Relaxed structures: TiMo2Al2

In TiMo2Al2, every Mo atom was replaced by Ta or W. Each began in the structure of TiMo2Al2, and the atoms and the lattice relaxed within its symmetry.

TiMo2Al2 (P4/mbm), relaxed in optB88-vdW (VASP):
{"group": "P4/mbm", "cell": {"a": 6.772, "c": 3.403}, "sites": [["Al", "4g", 0.1283, 0.3717, 0], ["Mo", "4h", 0.173, 0.673, 0.5], ["Ti", "2a", 0, 0, 0]]}

TiMo2Al2 (P4/mbm), relaxed in r2SCAN+SOC (our DFT code):
{"group": "P4/mbm", "cell": {"a": 6.752, "c": 3.392}, "sites": [["Al", "4g", 0.1279, 0.3721, 0], ["Mo", "4h", 0.1731, 0.6731, 0.5], ["Ti", "2a", 0, 0, 0]]}

TiMo2Al2 (P4/mbm), relaxed in MS-B86bl (VASP):
{"group": "P4/mbm", "cell": {"a": 6.773, "c": 3.392}, "sites": [["Al", "4g", 0.1281, 0.3719, 0], ["Mo", "4h", 0.1729, 0.6729, 0.5], ["Ti", "2a", 0, 0, 0]]}

TiMo2Al2 (P4/mbm), relaxed in HSE12 (our DFT code):
{"group": "P4/mbm", "cell": {"a": 6.698, "c": 3.385}, "sites": [["Al", "4g", 0.1277, 0.3723, 0], ["Mo", "4h", 0.1739, 0.6739, 0.5], ["Ti", "2a", 0, 0, 0]]}

TiTa2Al2 (P4/mbm), relaxed in PBEsol (our DFT code):
{"group": "P4/mbm", "cell": {"a": 6.932, "c": 3.443}, "sites": [["Al", "4g", 0.1267, 0.3733, 0], ["Ta", "4h", 0.1729, 0.6729, 0.5], ["Ti", "2a", 0, 0, 0]]}

TiTa2Al2 (P4/mbm), relaxed in optB88-vdW (VASP):
{"group": "P4/mbm", "cell": {"a": 6.971, "c": 3.48}, "sites": [["Al", "4g", 0.1265, 0.3735, 0], ["Ta", "4h", 0.1734, 0.6734, 0.5], ["Ti", "2a", 0, 0, 0]]}

TiTa2Al2 (P4/mbm), relaxed in r2SCAN+SOC (our DFT code):
{"group": "P4/mbm", "cell": {"a": 6.966, "c": 3.452}, "sites": [["Al", "4g", 0.1264, 0.3736, 0], ["Ta", "4h", 0.1728, 0.6728, 0.5], ["Ti", "2a", 0, 0, 0]]}

TiTa2Al2 (P4/mbm), relaxed in MS-B86bl (VASP):
{"group": "P4/mbm", "cell": {"a": 6.99, "c": 3.444}, "sites": [["Al", "4g", 0.1264, 0.3736, 0], ["Ta", "4h", 0.1729, 0.6729, 0.5], ["Ti", "2a", 0, 0, 0]]}

TiTa2Al2 (P4/mbm), relaxed in HSE12 (our DFT code):
{"group": "P4/mbm", "cell": {"a": 6.949, "c": 3.439}, "sites": [["Al", "4g", 0.1262, 0.3738, 0], ["Ta", "4h", 0.1731, 0.6731, 0.5], ["Ti", "2a", 0, 0, 0]]}

TiW2Al2 (P4/mbm), relaxed in PBEsol (our DFT code):
{"group": "P4/mbm", "cell": {"a": 6.704, "c": 3.387}, "sites": [["Al", "4g", 0.1284, 0.3716, 0], ["Ti", "2a", 0, 0, 0], ["W", "4h", 0.1721, 0.6721, 0.5]]}

TiW2Al2 (P4/mbm), relaxed in optB88-vdW (VASP):
{"group": "P4/mbm", "cell": {"a": 6.747, "c": 3.417}, "sites": [["Al", "4g", 0.1282, 0.3718, 0], ["Ti", "2a", 0, 0, 0], ["W", "4h", 0.1725, 0.6725, 0.5]]}

TiW2Al2 (P4/mbm), relaxed in r2SCAN+SOC (our DFT code):
{"group": "P4/mbm", "cell": {"a": 6.727, "c": 3.401}, "sites": [["Al", "4g", 0.1279, 0.3721, 0], ["Ti", "2a", 0, 0, 0], ["W", "4h", 0.1726, 0.6726, 0.5]]}

TiW2Al2 (P4/mbm), relaxed in MS-B86bl (VASP):
{"group": "P4/mbm", "cell": {"a": 6.749, "c": 3.392}, "sites": [["Al", "4g", 0.1281, 0.3719, 0], ["Ti", "2a", 0, 0, 0], ["W", "4h", 0.1722, 0.6722, 0.5]]}

TiW2Al2 (P4/mbm), relaxed in HSE06 (our DFT code):
{"group": "P4/mbm", "cell": {"a": 6.689, "c": 3.413}, "sites": [["Al", "4g", 0.1278, 0.3722, 0], ["Ti", "2a", 0, 0, 0], ["W", "4h", 0.1735, 0.6735, 0.5]]}

TiW2Al2 (P4/mbm), relaxed in HSE12 (our DFT code):
{"group": "P4/mbm", "cell": {"a": 6.675, "c": 3.412}, "sites": [["Al", "4g", 0.1276, 0.3724, 0], ["Ti", "2a", 0, 0, 0], ["W", "4h", 0.1737, 0.6737, 0.5]]}

TiTa2Al2 (P4/mbm), held on the lattice of TiMo2Al2, relaxed in r2SCAN (our DFT code):
{"group": "P4/mbm", "cell": {"a": 6.753, "c": 3.391}, "sites": [["Al", "4g", 0.1267, 0.3733, 0], ["Ta", "4h", 0.1731, 0.6731, 0.5], ["Ti", "2a", 0, 0, 0]]}

TiTa2Al2 (P4/mbm), held on the lattice of TiMo2Al2, relaxed in PBEsol (our DFT code):
{"group": "P4/mbm", "cell": {"a": 6.727, "c": 3.368}, "sites": [["Al", "4g", 0.1268, 0.3732, 0], ["Ta", "4h", 0.1733, 0.6733, 0.5], ["Ti", "2a", 0, 0, 0]]}

TiTa2Al2 (P4/mbm), held on the lattice of TiMo2Al2, relaxed in optB88-vdW (VASP):
{"group": "P4/mbm", "cell": {"a": 6.771, "c": 3.404}, "sites": [["Al", "4g", 0.1266, 0.3734, 0], ["Ta", "4h", 0.1737, 0.6737, 0.5], ["Ti", "2a", 0, 0, 0]]}

TiTa2Al2 (P4/mbm), held on the lattice of TiMo2Al2, relaxed in r2SCAN+SOC (our DFT code):
{"group": "P4/mbm", "cell": {"a": 6.752, "c": 3.392}, "sites": [["Al", "4g", 0.1268, 0.3732, 0], ["Ta", "4h", 0.173, 0.673, 0.5], ["Ti", "2a", 0, 0, 0]]}

TiTa2Al2 (P4/mbm), held on the lattice of TiMo2Al2, relaxed in MS-B86bl (VASP):
{"group": "P4/mbm", "cell": {"a": 6.772, "c": 3.392}, "sites": [["Al", "4g", 0.1268, 0.3732, 0], ["Ta", "4h", 0.1731, 0.6731, 0.5], ["Ti", "2a", 0, 0, 0]]}

TiTa2Al2 (P4/mbm), held on the lattice of TiMo2Al2, relaxed in HSE12 (our DFT code):
{"group": "P4/mbm", "cell": {"a": 6.698, "c": 3.385}, "sites": [["Al", "4g", 0.1268, 0.3732, 0], ["Ta", "4h", 0.1731, 0.6731, 0.5], ["Ti", "2a", 0, 0, 0]]}
